Relaxed structures: MgMoN2

The amount of Ge in MgMoN2 was varied, by putting it in place of one Mo atom in cells of 72, 32 and 16 atoms. In each cell the atoms and the lattice relaxed.

MgMoN2 (P63/mmc), relaxed in BLYP (VASP):
{"group": "P6_3/mmc", "cell": {"a": 2.957, "c": 10.67}, "sites": [["Mg", "2a", 0, 0, 0], ["Mo", "2c", "1/3", "2/3", 0.25], ["N", "4f", "1/3", "2/3", 0.6273]]}

MgMoN2 (P63/mmc), relaxed in vdW-DF3-opt1 (Quantum ESPRESSO):
{"group": "P6_3/mmc", "cell": {"a": 2.906, "c": 10.525}, "sites": [["Mg", "2a", 0, 0, 0], ["Mo", "2c", "1/3", "2/3", 0.25], ["N", "4f", "1/3", "2/3", 0.6275]]}

MgMoN2 (P63/mmc), relaxed in r2SCAN+D3(BJ)-ATM+SOC (our DFT code):
{"group": "P6_3/mmc", "cell": {"a": 2.903, "c": 10.499}, "sites": [["Mg", "2a", 0, 0, 0], ["Mo", "2c", "1/3", "2/3", 0.25], ["N", "4f", "1/3", "2/3", 0.6273]]}

Ge substituting for Mo in MgMoN2 (P63/mmc), 5.56% Ge, relaxed in r2SCAN (our DFT code):
{"group": "P-6m2", "cell": {"a": 8.747, "c": 10.503}, "sites": [["Ge", "1a", 0, 0, 0], ["Mg", "6n", 0.2212, 0.1106, 0.2481], ["Mg", "6n", 0.2217, 0.4435, 0.2495], ["Mg", "6n", 0.5557, 0.1114, 0.25], ["Mo", "1c", "1/3", "2/3", 0], ["Mo", "1e", "2/3", "1/3", 0], ["Mo", "3k", 0.111, 0.2221, 0.5], ["Mo", "3k", 0.1112, 0.5556, 0.5], ["Mo", "3k", 0.4442, 0.2221, 0.5], ["Mo", "6l", 0.3358, 0.0004, 0], ["N", "2g", 0, 0, 0.3779], ["N", "2h", "1/3", "2/3", 0.3773], ["N", "2i", "2/3", "1/3", 0.3777], ["N", "6n", 0.1104, 0.2208, 0.121], ["N", "6n", 0.1111, 0.5555, 0.1221], ["N", "6n", 0.4448, 0.2224, 0.1226], ["N", "12o", 0.3333, 0.0001, 0.3775]]}

Ge substituting for Mo in MgMoN2 (P63/mmc), 5.56% Ge, relaxed in PBEsol (our DFT code):
{"group": "P-6m2", "cell": {"a": 8.715, "c": 10.487}, "sites": [["Ge", "1a", 0, 0, 0], ["Mg", "6n", 0.2213, 0.1106, 0.2481], ["Mg", "6n", 0.2218, 0.4437, 0.2496], ["Mg", "6n", 0.5557, 0.1114, 0.2499], ["Mo", "1c", "1/3", "2/3", 0], ["Mo", "1e", "2/3", "1/3", 0], ["Mo", "3k", 0.111, 0.2221, 0.5], ["Mo", "3k", 0.1111, 0.5556, 0.5], ["Mo", "3k", 0.4443, 0.2221, 0.5], ["Mo", "6l", 0.3356, 0.0003, 0], ["N", "2g", 0, 0, 0.3786], ["N", "2h", "1/3", "2/3", 0.378], ["N", "2i", "2/3", "1/3", 0.3784], ["N", "6n", 0.1109, 0.2217, 0.1207], ["N", "6n", 0.1112, 0.5556, 0.1213], ["N", "6n", 0.4448, 0.2224, 0.1218], ["N", "12o", 0.3333, 0.0002, 0.3782]]}

Ge substituting for Mo in MgMoN2 (P63/mmc), 5.56% Ge, relaxed in vdW-DF3-opt1 (Quantum ESPRESSO):
{"group": "P-6m2", "cell": {"a": 8.739, "c": 10.502}, "sites": [["Ge", "1a", 0, 0, 0], ["Mg", "6n", 0.2213, 0.1106, 0.2481], ["Mg", "6n", 0.2219, 0.4438, 0.2497], ["Mg", "6n", 0.5557, 0.1114, 0.25], ["Mo", "1c", "1/3", "2/3", 0], ["Mo", "1e", "2/3", "1/3", 0], ["Mo", "3k", 0.111, 0.2221, 0.5], ["Mo", "3k", 0.1111, 0.5556, 0.5], ["Mo", "3k", 0.4443, 0.2221, 0.5], ["Mo", "6l", 0.3358, 0.0003, 0], ["N", "2g", 0, 0, 0.3779], ["N", "2h", "1/3", "2/3", 0.3774], ["N", "2i", "2/3", "1/3", 0.3778], ["N", "6n", 0.1111, 0.2221, 0.1213], ["N", "6n", 0.1113, 0.5556, 0.122], ["N", "6n", 0.4448, 0.2224, 0.1224], ["N", "12o", 0.3333, 0.0002, 0.3776]]}

Ge substituting for Mo in MgMoN2 (P63/mmc), 5.56% Ge, relaxed in r2SCAN+D3(BJ)-ATM+SOC (our DFT code):
{"group": "P-6m2", "cell": {"a": 8.729, "c": 10.475}, "sites": [["Ge", "1a", 0, 0, 0], ["Mg", "6n", 0.2212, 0.1106, 0.2481], ["Mg", "6n", 0.2217, 0.4435, 0.2495], ["Mg", "6n", 0.5557, 0.1114, 0.25], ["Mo", "1c", "1/3", "2/3", 0], ["Mo", "1e", "2/3", "1/3", 0], ["Mo", "3k", 0.111, 0.2221, 0.5], ["Mo", "3k", 0.1112, 0.5556, 0.5], ["Mo", "3k", 0.4442, 0.2221, 0.5], ["Mo", "6l", 0.3357, 0.0004, 0], ["N", "2g", 0, 0, 0.3776], ["N", "2h", "1/3", "2/3", 0.3771], ["N", "2i", "2/3", "1/3", 0.3775], ["N", "6n", 0.1104, 0.2208, 0.1211], ["N", "6n", 0.1111, 0.5555, 0.1223], ["N", "6n", 0.4448, 0.2224, 0.1227], ["N", "12o", 0.3333, 0.0001, 0.3773]]}

Ge substituting for Mo in MgMoN2 (P63/mmc), 5.56% Ge, relaxed in HSE06 (our DFT code):
{"group": "P-6m2", "cell": {"a": 8.69, "c": 10.477}, "sites": [["Ge", "1a", 0, 0, 0], ["Mg", "6n", 0.2213, 0.1107, 0.2486], ["Mg", "6n", 0.2218, 0.4435, 0.2499], ["Mg", "6n", 0.5557, 0.1114, 0.2503], ["Mo", "1c", "1/3", "2/3", 0], ["Mo", "1e", "2/3", "1/3", 0], ["Mo", "3k", 0.1111, 0.2221, 0.5], ["Mo", "3k", 0.1112, 0.5556, 0.5], ["Mo", "3k", 0.4443, 0.2221, 0.5], ["Mo", "6l", 0.3358, 0.0003, 0], ["N", "2g", 0, 0, 0.3786], ["N", "2h", "1/3", "2/3", 0.3781], ["N", "2i", "2/3", "1/3", 0.3785], ["N", "6n", 0.1106, 0.2212, 0.1199], ["N", "6n", 0.111, 0.5555, 0.121], ["N", "6n", 0.4446, 0.2223, 0.1214], ["N", "12o", 0.3333, 0.0001, 0.3783]]}

Ge substituting for Mo in MgMoN2 (P63/mmc), 12.5% Ge, relaxed in r2SCAN (our DFT code):
{"group": "P-6m2", "cell": {"a": 5.849, "c": 10.47}, "sites": [["Ge", "1a", 0, 0, 0], ["Mg", "2h", "1/3", "2/3", 0.2485], ["Mg", "6n", 0.3324, 0.1662, 0.2485], ["Mo", "1f", "2/3", "1/3", 0.5], ["Mo", "3j", 0.0005, 0.5002, 0], ["Mo", "3k", 0.1666, 0.3333, 0.5], ["N", "2g", 0, 0, 0.3777], ["N", "2i", "2/3", "1/3", 0.1217], ["N", "6n", 0, 0.5, 0.3773], ["N", "6n", 0.1653, 0.3307, 0.1206]]}

Ge substituting for Mo in MgMoN2 (P63/mmc), 12.5% Ge, relaxed in PBEsol (our DFT code):
{"group": "P-6m2", "cell": {"a": 5.83, "c": 10.456}, "sites": [["Ge", "1a", 0, 0, 0], ["Mg", "2h", "1/3", "2/3", 0.2489], ["Mg", "6n", 0.3325, 0.1662, 0.2485], ["Mo", "1f", "2/3", "1/3", 0.5], ["Mo", "3j", 0.0007, 0.5003, 0], ["Mo", "3k", 0.1666, 0.3332, 0.5], ["N", "2g", 0, 0, 0.3784], ["N", "2i", "2/3", "1/3", 0.121], ["N", "6n", 0.1661, 0.3322, 0.1203], ["N", "6n", 0.5001, 0.0001, 0.378]]}

Ge substituting for Mo in MgMoN2 (P63/mmc), 12.5% Ge, relaxed in vdW-DF3-opt1 (Quantum ESPRESSO):
{"group": "P-6m2", "cell": {"a": 5.847, "c": 10.469}, "sites": [["Ge", "1a", 0, 0, 0], ["Mg", "2h", "1/3", "2/3", 0.2492], ["Mg", "6n", 0.3325, 0.1662, 0.2484], ["Mo", "1f", "2/3", "1/3", 0.5], ["Mo", "3j", 0.0009, 0.5004, 0], ["Mo", "3k", 0.1666, 0.3332, 0.5], ["N", "2g", 0, 0, 0.3778], ["N", "2i", "2/3", "1/3", 0.1216], ["N", "6n", 0.1665, 0.333, 0.121], ["N", "6n", 0.5001, 0.0002, 0.3775]]}

Ge substituting for Mo in MgMoN2 (P63/mmc), 12.5% Ge, relaxed in r2SCAN+D3(BJ)-ATM+SOC (our DFT code):
{"group": "P-6m2", "cell": {"a": 5.836, "c": 10.442}, "sites": [["Ge", "1a", 0, 0, 0], ["Mg", "2h", "1/3", "2/3", 0.2484], ["Mg", "6n", 0.3324, 0.1662, 0.2485], ["Mo", "1f", "2/3", "1/3", 0.5], ["Mo", "3j", 0.0003, 0.5002, 0], ["Mo", "3k", 0.1666, 0.3333, 0.5], ["N", "2g", 0, 0, 0.3775], ["N", "2i", "2/3", "1/3", 0.122], ["N", "6n", 0, 0.5, 0.3771], ["N", "6n", 0.1653, 0.3306, 0.1208]]}

Ge substituting for Mo in MgMoN2 (P63/mmc), 12.5% Ge, relaxed in HSE06 (our DFT code):
{"group": "P-6m2", "cell": {"a": 5.808, "c": 10.45}, "sites": [["Ge", "1a", 0, 0, 0], ["Mg", "2h", "1/3", "2/3", 0.2491], ["Mg", "6n", 0.3324, 0.1662, 0.2494], ["Mo", "1f", "2/3", "1/3", 0.5], ["Mo", "3j", 0.5, 0.0001, 0], ["Mo", "3k", 0.1667, 0.3334, 0.5], ["N", "2g", 0, 0, 0.3783], ["N", "2i", "2/3", "1/3", 0.1207], ["N", "6n", 0.0001, 0.5001, 0.3779], ["N", "6n", 0.165, 0.33, 0.1193]]}

Ge substituting for Mo in MgMoN2 (P63/mmc), 25% Ge, relaxed in r2SCAN (our DFT code):
16
Lattice="2.9166 0.001 -0.1016 -1.4574 2.5264 0.1016 -0.7333 0.4234 20.8756" pbc="T T T"
Mg -0.866 2.18 0.145
N 2.1 0.468 1.448
Ge -0.776 2.129 2.717
N 0.72 1.265 3.756
Mg 2.226 0.395 5.063
N -0.643 2.052 6.538
Mo 0.86 1.184 7.757
N -0.554 2 9.113
Mg 2.409 0.29 10.314
N 0.998 1.104 11.724
Mo -0.415 1.92 13.079
N 1.087 1.053 14.299
Mg -1.782 2.709 15.771
N -0.277 1.841 17.046
Mo 1.226 0.973 18.265
N -0.188 1.789 19.621

Ge substituting for Mo in MgMoN2 (P63/mmc), 25% Ge, relaxed in PBEsol (our DFT code):
16
Lattice="2.9085 0.001 -0.1012 -1.4533 2.5193 0.1012 -0.7295 0.4212 20.8621" pbc="T T T"
Mg -0.864 2.175 0.136
N 2.094 0.467 1.44
Ge -0.774 2.123 2.715
N 0.719 1.261 3.761
Mg 2.221 0.394 5.07
N -0.64 2.045 6.549
Mo 0.858 1.18 7.759
N -0.551 1.994 9.105
Mg 2.403 0.288 10.311
N 0.996 1.101 11.725
Mo -0.413 1.914 13.07
N 1.085 1.049 14.281
Mg -1.776 2.701 15.757
N -0.275 1.834 17.036
Mo 1.224 0.969 18.246
N -0.186 1.783 19.592

Ge substituting for Mo in MgMoN2 (P63/mmc), 25% Ge, relaxed in BLYP (VASP):
16
Lattice="2.9698 0.001 -0.1034 -1.484 2.5724 0.1034 -0.7492 0.4326 21.1835" pbc="T T T"
Mg -0.882 2.22 0.135
N 2.138 0.477 1.446
Ge -0.791 2.168 2.755
N 0.734 1.288 3.831
Mg 2.267 0.402 5.15
N -0.655 2.089 6.644
Mo 0.875 1.206 7.88
N -0.564 2.037 9.256
Mg 2.452 0.296 10.47
N 1.015 1.125 11.898
Mo -0.425 1.956 13.272
N 1.106 1.073 14.509
Mg -1.817 2.76 16
N -0.285 1.875 17.29
Mo 1.245 0.992 18.526
N -0.194 1.823 19.902

Ge substituting for Mo in MgMoN2 (P63/mmc), 25% Ge, relaxed in vdW-DF3-opt1 (Quantum ESPRESSO):
16
Lattice="2.9166 0.001 -0.1016 -1.4574 2.5264 0.1016 -0.7329 0.4231 20.8874" pbc="T T T"
Mg -0.866 2.181 0.137
N 2.1 0.468 1.435
Ge -0.776 2.129 2.717
N 0.721 1.264 3.769
Mg 2.227 0.395 5.075
N -0.643 2.052 6.55
Mo 0.86 1.184 7.768
N -0.553 2 9.122
Mg 2.409 0.289 10.324
N 0.998 1.104 11.734
Mo -0.415 1.92 13.087
N 1.088 1.052 14.305
Mg -1.782 2.709 15.777
N -0.277 1.84 17.052
Mo 1.226 0.973 18.269
N -0.187 1.789 19.624

Ge substituting for Mo in MgMoN2 (P63/mmc), 25% Ge, relaxed in r2SCAN+D3(BJ)-ATM+SOC (our DFT code):
16
Lattice="2.9104 0.001 -0.1013 -1.4543 2.521 0.1013 -0.7321 0.4227 20.8202" pbc="T T T"
Mg -0.864 2.176 0.146
N 2.096 0.467 1.443
Ge -0.775 2.124 2.71
N 0.719 1.262 3.748
Mg 2.221 0.394 5.049
N -0.642 2.048 6.518
Mo 0.858 1.182 7.736
N -0.552 1.996 9.09
Mg 2.404 0.289 10.286
N 0.995 1.102 11.691
Mo -0.415 1.916 13.044
N 1.085 1.05 14.263
Mg -1.779 2.704 15.729
N -0.277 1.837 16.999
Mo 1.223 0.971 18.217
N -0.187 1.785 19.572

Ge substituting for Mo in MgMoN2 (P63/mmc), 25% Ge, relaxed in HSE06 (our DFT code):
16
Lattice="2.9004 0.001 -0.101 -1.4493 2.5123 0.101 -0.7273 0.4199 20.8162" pbc="T T T"
Mg -0.861 2.168 0.14
N 2.089 0.465 1.447
Ge -0.772 2.117 2.709
N 0.717 1.257 3.743
Mg 2.214 0.393 5.053
N -0.639 2.04 6.534
Mo 0.856 1.177 7.739
N -0.55 1.989 9.079
Mg 2.397 0.287 10.287
N 0.994 1.097 11.702
Mo -0.412 1.909 13.041
N 1.082 1.046 14.247
Mg -1.771 2.693 15.724
N -0.274 1.829 17.005
Mo 1.22 0.967 18.209
N -0.185 1.778 19.55
